Computed properties of YScH2ClI3 (P3m1)

This crystal was modelled from Y2H2ClI3 (P3m1) by making a 2 + 2 superlattice of Y and Lu (0001) planes, then replacing Lu by Sc.

Method
The geometry is from r2SCAN+D3(BJ) (our DFT code, 500 eV cutoff) under symmetry constraints. Single-point runs followed with the hybrid HSE06+D3(BJ) (our DFT code). Values from rVV10 (our DFT code) follow a separate relaxation.

Computing times, on virtual CPUs of a shared AMD EPYC server
Method | k-points | One run
r2SCAN+D3(BJ) (our DFT code) | 10×10×1 | 1.9 min on 1 CPU
r2SCAN+D3(BJ) (VASP) | 10×10×1 | not given
rVV10 (our DFT code) | 10×10×1 | 71 s on 1 CPU
r2SCAN (VASP) | 10×10×1 | not given
TASK (VASP) | 10×10×1 | not given
HSE06+D3(BJ) (our DFT code) | 10×10×1 | 88 s on 8 CPUs
One run is the wall time to compute the 16-atom cell from scratch, at fixed geometry with those k-points, plus any analysis of its bands, orbitals and charges, which differs between methods.

Spin-orbit coupling is left out of the properties listed below, though the crystal holds I. The formation energy's elemental references include the I2 molecule.

Structure
The crystal is trigonal (P3m1). Its primitive cell in POSCAR format:
YScH2ClI3
1.0
3.832 0 0
-1.916 3.3186 0
0 0 29.463
H Cl Sc Y I
4 2 2 2 6
Direct
0.3333 0.6667 0.239
0.3333 0.6667 0.744
0.6667 0.3333 0.0051
0.6667 0.3333 0.5003
0.6667 0.3333 0.1839
0.6667 0.3333 0.6846
0 0 0.0053
0 0 0.2369
0 0 0.5005
0 0 0.7422
0.3333 0.6667 0.073
0.3333 0.6667 0.5736
0.3333 0.6667 0.4271
0.3333 0.6667 0.9372
0.6667 0.3333 0.3058
0.6667 0.3333 0.8159

Properties
Property | Method and value
Band gap (eV) | r2SCAN+D3(BJ) gives 2.32, HSE06+D3(BJ) gives 2.97, rVV10 gives 1.92
Formation energy (eV/atom) | r2SCAN+D3(BJ) gives −1.569, rVV10 gives −1.464
Volume per atom (Å³) | r2SCAN+D3(BJ) gives 23.42, rVV10 gives 23.70
Harmonic-mean electron mass (m_e) | rVV10 gives 1.130

In r2SCAN+D3(BJ) the gap is nearly direct; the valence edge is mainly I p and H s; the conduction edge is mainly Sc d.

Stability
At 0 K, rVV10 finds no imaginary vibration at the zone centre.